Crystal record: W2CSi (Imm2)

The starting structure is that of WC (P-6m2), with 1/2 of the C replaced by Si in one ordered arrangement.

Method
Structure relaxed by r2SCAN in our DFT code. Relaxed separately: the hybrid HSE06 (our DFT code).

Computing times, on virtual CPUs of a shared AMD EPYC server
Method | k-points | One run
r2SCAN (our DFT code) | 14×14×14 | 1.8 min on 1 CPU
r2SCAN+rVV10+SOC (our DFT code) | 14×14×14 | 1.7 min on 2 CPUs
HSE06 (our DFT code) | 11×11×11 | 56 s on 6 CPUs
HSE03 (our DFT code) | 11×11×11 | 52 s on 6 CPUs
One run is the wall time to compute the 4-atom cell from scratch, at fixed geometry with those k-points, plus any analysis of its bands, orbitals and charges, which differs between methods.

The formation energy's elemental references include diamond-cubic C. The plasma energy is the unscreened one, from the bands' slopes on the Fermi surface, which was sampled on a fine grid of its own, and not on the k-mesh. It is not the plasmon's energy, which is shifted by transitions between bands. Among metals that have been measured, Drude fits to optical data mostly come within 10% of such values for simple and noble metals. They are up to about 40% lower for transition metals and their compounds, and lower still for strongly correlated ones. The mean over directions is a root mean square. Spin-orbit coupling can matter with W: in tests on metals with 5d elements, it lowered the plasma energy by 5% typically and 17% at most. The resistivity is only the part that phonons cause in a perfect, ordered crystal, by the Boltzmann equation with harmonic phonons and no thermal expansion. In tests, half of 74 compounds measured 1.1 to 2 times r2SCAN's value, or 1.2 to 2.1 times PBEsol's, in part from their defects. A quarter measured more, carbides often several times as much, and a few about a third less than was computed. Spin-orbit coupling is left out, and can matter with W: in tests with Ta, W, Re, Ir and Pt, leaving it out put the resistivity 4 to 36% low. The mean over directions is the inverse of the mean conductivity, and is near a polycrystal's value. HSE06 tends to make a metal's bands too wide and its moments too large, so a GGA is often nearer to measurement.

Properties
Formation energy (eV/atom): r2SCAN gives 0.281, HSE06 gives 0.308
Volume per atom (Å³): r2SCAN gives 12.78, HSE06 gives 12.61
Resistivity from phonons at 300 K (mean over directions), in μΩ cm: r2SCAN gives 30.1
Drude plasma energy (mean over directions), in eV: r2SCAN gives 3.47

It has no band gap in r2SCAN, and the states at the Fermi level are mainly W d. It has none in HSE06 or HSE03 either. VdW-DF2 in the program VASP disagrees on the volume per atom, giving 13.84 Å³.

Stability
At 0 K, r2SCAN finds no imaginary vibration in a supercell of 500 atoms. In r2SCAN it is unstable against its elements.

Structure
The crystal is orthorhombic (Imm2). Its primitive cell in JSON:
{"lattice_angstrom": [[-1.4901, 3.2695, 2.6228], [1.4901, -3.2695, 2.6228], [1.4901, 3.2695, -2.6228]], "species": ["C", "Si", "W", "W"], "fractional": [[0.3331, 0.3331, 0.0], [0.8616, 0.3616, 0.5], [0.266, 0.986, 0.28], [0.706, 0.986, 0.72]]}